Relaxed structures: In3GaAl3As7

In In3GaAl3As7, one As atom in 21 (site 3 of 7) was replaced by S or Ge. All runs used one cell of 42 atoms, in which the atoms and the lattice relaxed.

In3GaAl3As7 (Cm), relaxed in PBEsol (GPAW):
{"group": "Cm", "cell": {"a": 7.165, "b": 4.136, "c": 23.809, "beta": 95.75}, "sites": [["Al", "2a", 0.1419, 0, 0.4256], ["Al", "2a", 0.2176, 0.5, 0.1528], ["Al", "2a", 0.3539, 0.5, 0.5619], ["As", "2a", 0.0312, 0.5, 0.5938], ["As", "2a", 0.1073, 0, 0.3218], ["As", "2a", 0.1831, 0.5, 0.0494], ["As", "2a", 0.2488, 0, 0.7463], ["As", "2a", 0.3193, 0.5, 0.4578], ["As", "2a", 0.3948, 0, 0.1845], ["As", "2a", 0.4659, 0.5, 0.8978], ["Ga", "2a", 0.4296, 0, 0.2888], ["In", "2a", 0.0027, 0, 0.0081], ["In", "2a", 0.0683, 0.5, 0.7049], ["In", "2a", 0.2855, 0, 0.8566]]}

S substituting for As (site 3 of 7) in In3GaAl3As7 (Cm), 1 in 21, relaxed in PBEsol (GPAW):
42
Lattice="-6.2145 -3.588 0.0019 6.2232 -3.603 -0.001 2.0659 1.1927 23.5847" pbc="T T T"
As -2.07 -3.594 2.396
As 2.073 -3.599 2.411
As -0.003 -0.004 2.411
In -4.14 -2.394 3.374
In -0.001 -2.399 3.383
In 4.148 -2.398 3.372
As -4.147 -2.395 5.993
As -0.002 -2.4 6.004
As 4.144 -2.404 5.991
In 0.004 -4.8 6.968
In 4.146 -4.798 6.967
In 2.075 -1.2 6.968
As 0.001 -4.809 9.611
As 4.136 -4.796 9.61
As 2.078 -1.199 9.61
Al -2.055 -3.585 10.352
Al 2.057 -3.591 10.353
Al -0.004 -0.021 10.353
As -2.055 -3.585 12.829
As 2.052 -3.59 12.831
As -0.006 -0.026 12.831
Al -4.147 -2.395 13.527
Al 4.144 -2.404 13.525
Al -0.002 -2.4 13.639
As -4.142 -2.391 15.973
S -0.005 -2.402 16.011
As 4.15 -2.401 15.971
Ga 0.014 -4.833 16.756
Ga 4.123 -4.772 16.755
Ga 2.124 -1.172 16.757
As -0.001 -4.778 19.215
As -2.061 -1.21 19.215
As 2.049 -1.215 19.214
Al -2.085 -3.602 19.953
Al 2.083 -3.608 19.954
Al 6.218 -3.593 19.953
As -2.081 -3.6 22.399
As 2.078 -3.606 22.4
As 6.216 -3.598 22.399
In -4.146 -2.395 23.387
In 0.001 -2.398 23.363
In 4.145 -2.403 23.385

Ge substituting for As (site 3 of 7) in In3GaAl3As7 (Cm), 1 in 21, relaxed in PBEsol (GPAW):
42
Lattice="-6.1927 -3.5754 0.005 6.1918 -3.5737 -0.0025 2.0499 1.1835 23.8018" pbc="T T T"
As -2.069 -3.577 2.437
As 2.063 -3.577 2.421
As 6.19 -3.573 2.419
In 2.059 -5.957 3.436
In 0 -2.383 3.426
In 4.126 -2.387 3.434
As 2.059 -5.959 6.042
As -0.003 -2.384 6.031
As 4.125 -2.385 6.04
In -0.004 -4.763 7.055
In -2.064 -1.196 7.055
In 2.058 -1.195 7.053
As -0.005 -4.761 9.67
As -2.062 -1.198 9.67
As 2.054 -1.197 9.669
Al -2.077 -3.582 10.446
Al 2.069 -3.582 10.441
Al 6.188 -3.565 10.438
As -2.079 -3.583 12.898
As 2.069 -3.583 12.892
As 6.187 -3.565 12.889
Al 2.058 -5.96 13.693
Al -0.003 -2.384 13.659
Al 4.123 -2.386 13.691
Ge -0.012 -2.39 16.111
As 2.052 -5.963 16.164
As 4.118 -2.389 16.161
Ga -0.011 -4.727 16.913
Ga -2.036 -1.22 16.913
Ga 2.019 -1.217 16.906
As -0.016 -4.788 19.412
As 4.101 -4.768 19.41
As 2.058 -1.194 19.406
Al 2.041 -3.579 20.15
Al -0.015 -0.017 20.15
Al -2.073 -3.58 20.151
As -2.078 -3.583 22.624
As 2.042 -3.58 22.623
As -0.016 -0.015 22.623
In 2.047 -5.966 23.604
In -0.018 -2.393 23.62
In 4.112 -2.392 23.601
